Relaxed structures: Mg3Ir2ZnSi2

In Mg3Ir2ZnSi2, every Ir atom was replaced by Cu or Pt. Each began in the structure of Mg3Ir2ZnSi2, and the atoms and the lattice relaxed within its symmetry.

Mg3Ir2ZnSi2 (P3m1), relaxed in rVV10 (VASP):
{"group": "P3m1", "cell": {"a": 4.196, "c": 8.734}, "sites": [["Ir", "1a", 0, 0, 0.6805], ["Ir", "1b", "1/3", "2/3", 0.1762], ["Mg", "1a", 0, 0, 0.0003], ["Mg", "1a", 0, 0, 0.3459], ["Mg", "1b", "1/3", "2/3", 0.5162], ["Si", "1c", "2/3", "1/3", 0.1805], ["Si", "1c", "2/3", "1/3", 0.6856], ["Zn", "1b", "1/3", "2/3", 0.8521]]}

Mg3Ir2ZnSi2 (P3m1), relaxed in MS-PBEl (VASP):
{"group": "P3m1", "cell": {"a": 4.143, "c": 8.692}, "sites": [["Ir", "1a", 0, 0, 0.6834], ["Ir", "1b", "1/3", "2/3", 0.174], ["Mg", "1a", 0, 0, 0.3447], ["Mg", "1a", 0, 0, 0.9996], ["Mg", "1b", "1/3", "2/3", 0.5177], ["Si", "1c", "2/3", "1/3", 0.1783], ["Si", "1c", "2/3", "1/3", 0.6902], ["Zn", "1b", "1/3", "2/3", 0.8493]]}

Mg3Ir2ZnSi2 (P3m1), relaxed in r2SCAN+rVV10 (our DFT code):
{"group": "P3m1", "cell": {"a": 4.127, "c": 8.632}, "sites": [["Ir", "1a", 0, 0, 0.6824], ["Ir", "1b", "1/3", "2/3", 0.1747], ["Mg", "1a", 0, 0, 0.3447], ["Mg", "1a", 0, 0, 0], ["Mg", "1b", "1/3", "2/3", 0.5176], ["Si", "1c", "2/3", "1/3", 0.1787], ["Si", "1c", "2/3", "1/3", 0.6895], ["Zn", "1b", "1/3", "2/3", 0.8496]]}

Mg3Ir2ZnSi2 (P3m1), relaxed in HSE06 (our DFT code):
{"group": "P3m1", "cell": {"a": 4.128, "c": 8.67}, "sites": [["Ir", "1a", 0, 0, 0.6825], ["Ir", "1b", "1/3", "2/3", 0.1754], ["Mg", "1a", 0, 0, 0.0002], ["Mg", "1a", 0, 0, 0.3462], ["Mg", "1b", "1/3", "2/3", 0.5175], ["Si", "1c", "2/3", "1/3", 0.178], ["Si", "1c", "2/3", "1/3", 0.6881], ["Zn", "1b", "1/3", "2/3", 0.8494]]}

Mg3Ir2ZnSi2 (P3m1), relaxed in HISS+SOC (our DFT code):
{"group": "P3m1", "cell": {"a": 4.111, "c": 8.655}, "sites": [["Ir", "1a", 0, 0, 0.683], ["Ir", "1b", "1/3", "2/3", 0.1752], ["Mg", "1a", 0, 0, 0.0007], ["Mg", "1a", 0, 0, 0.3454], ["Mg", "1b", "1/3", "2/3", 0.5175], ["Si", "1c", "2/3", "1/3", 0.178], ["Si", "1c", "2/3", "1/3", 0.6883], ["Zn", "1b", "1/3", "2/3", 0.8491]]}

Mg3Ir2ZnSi2 (P3m1), relaxed in LDA (SIESTA):
{"group": "P3m1", "cell": {"a": 4.112, "c": 8.481}, "sites": [["Ir", "1a", 0, 0, 0.6825], ["Ir", "1b", "1/3", "2/3", 0.1742], ["Mg", "1a", 0, 0, 0.3471], ["Mg", "1a", 0, 0, 0.9986], ["Mg", "1b", "1/3", "2/3", 0.5157], ["Si", "1c", "2/3", "1/3", 0.1781], ["Si", "1c", "2/3", "1/3", 0.6913], ["Zn", "1b", "1/3", "2/3", 0.8498]]}

Mg3Cu2ZnSi2 (P3m1), unstable to distortion according to a learned potential, relaxed in PBEsol (our DFT code):
{"group": "P3m1", "cell": {"a": 4.094, "c": 8.826}, "sites": [["Cu", "1a", 0, 0, 0.6742], ["Cu", "1b", "1/3", "2/3", 0.161], ["Mg", "1a", 0, 0, 0.3348], ["Mg", "1a", 0, 0, 0.9966], ["Mg", "1b", "1/3", "2/3", 0.5268], ["Si", "1c", "2/3", "1/3", 0.1826], ["Si", "1c", "2/3", "1/3", 0.7163], ["Zn", "1b", "1/3", "2/3", 0.8447]]}

Mg3Cu2ZnSi2 (P3m1), unstable to distortion according to a learned potential, relaxed in rVV10 (VASP):
{"group": "P3m1", "cell": {"a": 4.172, "c": 8.916}, "sites": [["Cu", "1a", 0, 0, 0.6654], ["Cu", "1b", "1/3", "2/3", 0.1672], ["Mg", "1a", 0, 0, 0.3365], ["Mg", "1a", 0, 0, 0.9981], ["Mg", "1b", "1/3", "2/3", 0.5257], ["Si", "1c", "2/3", "1/3", 0.1862], ["Si", "1c", "2/3", "1/3", 0.7111], ["Zn", "1b", "1/3", "2/3", 0.847]]}

Mg3Cu2ZnSi2 (P3m1), unstable to distortion according to a learned potential, relaxed in r2SCAN+rVV10 (our DFT code):
{"group": "P3m1", "cell": {"a": 4.089, "c": 8.838}, "sites": [["Cu", "1a", 0, 0, 0.6734], ["Cu", "1b", "1/3", "2/3", 0.1595], ["Mg", "1a", 0, 0, 0.3335], ["Mg", "1a", 0, 0, 0.997], ["Mg", "1b", "1/3", "2/3", 0.5272], ["Si", "1c", "2/3", "1/3", 0.186], ["Si", "1c", "2/3", "1/3", 0.7173], ["Zn", "1b", "1/3", "2/3", 0.8433]]}

Mg3Cu2ZnSi2 (P3m1), unstable to distortion according to a learned potential, relaxed in HSE06 (our DFT code):
{"group": "P3m1", "cell": {"a": 4.107, "c": 9.137}, "sites": [["Cu", "1a", 0, 0, 0.6762], ["Cu", "1b", "1/3", "2/3", 0.1546], ["Mg", "1a", 0, 0, 0.0001], ["Mg", "1a", 0, 0, 0.3308], ["Mg", "1b", "1/3", "2/3", 0.5306], ["Si", "1c", "2/3", "1/3", 0.1837], ["Si", "1c", "2/3", "1/3", 0.7183], ["Zn", "1b", "1/3", "2/3", 0.8429]]}

Mg3Cu2ZnSi2 (P3m1), unstable to distortion according to a learned potential, relaxed in HISS+SOC (our DFT code):
{"group": "P3m1", "cell": {"a": 4.098, "c": 9.113}, "sites": [["Cu", "1a", 0, 0, 0.6782], ["Cu", "1b", "1/3", "2/3", 0.1565], ["Mg", "1a", 0, 0, 0.0009], ["Mg", "1a", 0, 0, 0.3287], ["Mg", "1b", "1/3", "2/3", 0.53], ["Si", "1c", "2/3", "1/3", 0.1839], ["Si", "1c", "2/3", "1/3", 0.7187], ["Zn", "1b", "1/3", "2/3", 0.8403]]}

Mg3Pt2ZnSi2 (P3m1), relaxed in PBEsol (our DFT code):
{"group": "P3m1", "cell": {"a": 4.234, "c": 8.347}, "sites": [["Mg", "1a", 0, 0, 0.0018], ["Mg", "1a", 0, 0, 0.3433], ["Mg", "1b", "1/3", "2/3", 0.5169], ["Pt", "1a", 0, 0, 0.6792], ["Pt", "1b", "1/3", "2/3", 0.1744], ["Si", "1c", "2/3", "1/3", 0.1812], ["Si", "1c", "2/3", "1/3", 0.692], ["Zn", "1b", "1/3", "2/3", 0.8484]]}

Mg3Pt2ZnSi2 (P3m1), relaxed in rVV10 (VASP):
{"group": "P3m1", "cell": {"a": 4.316, "c": 8.456}, "sites": [["Mg", "1a", 0, 0, 0.002], ["Mg", "1a", 0, 0, 0.3432], ["Mg", "1b", "1/3", "2/3", 0.5175], ["Pt", "1a", 0, 0, 0.676], ["Pt", "1b", "1/3", "2/3", 0.1766], ["Si", "1c", "2/3", "1/3", 0.1845], ["Si", "1c", "2/3", "1/3", 0.6875], ["Zn", "1b", "1/3", "2/3", 0.8498]]}

Mg3Pt2ZnSi2 (P3m1), relaxed in MS-PBEl (VASP):
{"group": "P3m1", "cell": {"a": 4.245, "c": 8.41}, "sites": [["Mg", "1a", 0, 0, 0.0016], ["Mg", "1a", 0, 0, 0.3429], ["Mg", "1b", "1/3", "2/3", 0.5176], ["Pt", "1a", 0, 0, 0.68], ["Pt", "1b", "1/3", "2/3", 0.1739], ["Si", "1c", "2/3", "1/3", 0.1818], ["Si", "1c", "2/3", "1/3", 0.6907], ["Zn", "1b", "1/3", "2/3", 0.8488]]}

Mg3Pt2ZnSi2 (P3m1), relaxed in r2SCAN+rVV10 (our DFT code):
{"group": "P3m1", "cell": {"a": 4.232, "c": 8.346}, "sites": [["Mg", "1a", 0, 0, 0.0024], ["Mg", "1a", 0, 0, 0.3425], ["Mg", "1b", "1/3", "2/3", 0.5177], ["Pt", "1a", 0, 0, 0.6789], ["Pt", "1b", "1/3", "2/3", 0.1747], ["Si", "1c", "2/3", "1/3", 0.1824], ["Si", "1c", "2/3", "1/3", 0.6903], ["Zn", "1b", "1/3", "2/3", 0.8482]]}

Mg3Pt2ZnSi2 (P3m1), relaxed in HSE06 (our DFT code):
{"group": "P3m1", "cell": {"a": 4.242, "c": 8.373}, "sites": [["Mg", "1a", 0, 0, 0.0042], ["Mg", "1a", 0, 0, 0.3428], ["Mg", "1b", "1/3", "2/3", 0.5173], ["Pt", "1a", 0, 0, 0.6798], ["Pt", "1b", "1/3", "2/3", 0.1756], ["Si", "1c", "2/3", "1/3", 0.1813], ["Si", "1c", "2/3", "1/3", 0.688], ["Zn", "1b", "1/3", "2/3", 0.8482]]}

Mg3Pt2ZnSi2 (P3m1), relaxed in HISS+SOC (our DFT code):
{"group": "P3m1", "cell": {"a": 4.218, "c": 8.361}, "sites": [["Mg", "1a", 0, 0, 0.0046], ["Mg", "1a", 0, 0, 0.3424], ["Mg", "1b", "1/3", "2/3", 0.5177], ["Pt", "1a", 0, 0, 0.6808], ["Pt", "1b", "1/3", "2/3", 0.1754], ["Si", "1c", "2/3", "1/3", 0.181], ["Si", "1c", "2/3", "1/3", 0.6879], ["Zn", "1b", "1/3", "2/3", 0.8475]]}

Mg3Pt2ZnSi2 (P3m1), relaxed in LDA (SIESTA):
{"group": "P3m1", "cell": {"a": 4.215, "c": 8.237}, "sites": [["Mg", "1a", 0, 0, 0.0007], ["Mg", "1a", 0, 0, 0.3443], ["Mg", "1b", "1/3", "2/3", 0.5161], ["Pt", "1a", 0, 0, 0.679], ["Pt", "1b", "1/3", "2/3", 0.1741], ["Si", "1c", "2/3", "1/3", 0.1799], ["Si", "1c", "2/3", "1/3", 0.6949], ["Zn", "1b", "1/3", "2/3", 0.8482]]}

Mg3Cu2ZnSi2 (P3m1), held on the lattice of Mg3Ir2ZnSi2, relaxed in r2SCAN (our DFT code):
{"group": "P3m1", "cell": {"a": 4.133, "c": 8.67}, "sites": [["Cu", "1a", 0, 0, 0.6715], ["Cu", "1b", "1/3", "2/3", 0.1631], ["Mg", "1a", 0, 0, 0.3357], ["Mg", "1a", 0, 0, 0.9968], ["Mg", "1b", "1/3", "2/3", 0.5242], ["Si", "1c", "2/3", "1/3", 0.1885], ["Si", "1c", "2/3", "1/3", 0.7124], ["Zn", "1b", "1/3", "2/3", 0.845]]}

Mg3Cu2ZnSi2 (P3m1), held on the lattice of Mg3Ir2ZnSi2, relaxed in PBEsol (our DFT code):
{"group": "P3m1", "cell": {"a": 4.129, "c": 8.619}, "sites": [["Cu", "1a", 0, 0, 0.6724], ["Cu", "1b", "1/3", "2/3", 0.1644], ["Mg", "1a", 0, 0, 0.3373], ["Mg", "1a", 0, 0, 0.9957], ["Mg", "1b", "1/3", "2/3", 0.5238], ["Si", "1c", "2/3", "1/3", 0.1839], ["Si", "1c", "2/3", "1/3", 0.7133], ["Zn", "1b", "1/3", "2/3", 0.8464]]}

Mg3Cu2ZnSi2 (P3m1), held on the lattice of Mg3Ir2ZnSi2, relaxed in rVV10 (VASP):
{"group": "P3m1", "cell": {"a": 4.196, "c": 8.734}, "sites": [["Cu", "1a", 0, 0, 0.666], ["Cu", "1b", "1/3", "2/3", 0.1688], ["Mg", "1a", 0, 0, 0.3382], ["Mg", "1a", 0, 0, 0.9969], ["Mg", "1b", "1/3", "2/3", 0.5235], ["Si", "1c", "2/3", "1/3", 0.1876], ["Si", "1c", "2/3", "1/3", 0.7077], ["Zn", "1b", "1/3", "2/3", 0.8485]]}

Mg3Cu2ZnSi2 (P3m1), held on the lattice of Mg3Ir2ZnSi2, relaxed in r2SCAN+rVV10 (our DFT code):
{"group": "P3m1", "cell": {"a": 4.127, "c": 8.632}, "sites": [["Cu", "1a", 0, 0, 0.6716], ["Cu", "1b", "1/3", "2/3", 0.163], ["Mg", "1a", 0, 0, 0.3362], ["Mg", "1a", 0, 0, 0.9965], ["Mg", "1b", "1/3", "2/3", 0.5236], ["Si", "1c", "2/3", "1/3", 0.1885], ["Si", "1c", "2/3", "1/3", 0.7125], ["Zn", "1b", "1/3", "2/3", 0.8452]]}

Mg3Cu2ZnSi2 (P3m1), held on the lattice of Mg3Ir2ZnSi2, relaxed in HSE06 (our DFT code):
{"group": "P3m1", "cell": {"a": 4.128, "c": 8.669}, "sites": [["Cu", "1a", 0, 0, 0.6725], ["Cu", "1b", "1/3", "2/3", 0.1649], ["Mg", "1a", 0, 0, 0.3365], ["Mg", "1a", 0, 0, 0.9999], ["Mg", "1b", "1/3", "2/3", 0.5213], ["Si", "1c", "2/3", "1/3", 0.1893], ["Si", "1c", "2/3", "1/3", 0.7077], ["Zn", "1b", "1/3", "2/3", 0.8451]]}

Mg3Cu2ZnSi2 (P3m1), held on the lattice of Mg3Ir2ZnSi2, relaxed in HISS+SOC (our DFT code):
{"group": "P3m1", "cell": {"a": 4.111, "c": 8.654}, "sites": [["Cu", "1a", 0, 0, 0.6743], ["Cu", "1b", "1/3", "2/3", 0.1645], ["Mg", "1a", 0, 0, 0.0003], ["Mg", "1a", 0, 0, 0.3352], ["Mg", "1b", "1/3", "2/3", 0.5212], ["Si", "1c", "2/3", "1/3", 0.1899], ["Si", "1c", "2/3", "1/3", 0.7088], ["Zn", "1b", "1/3", "2/3", 0.843]]}
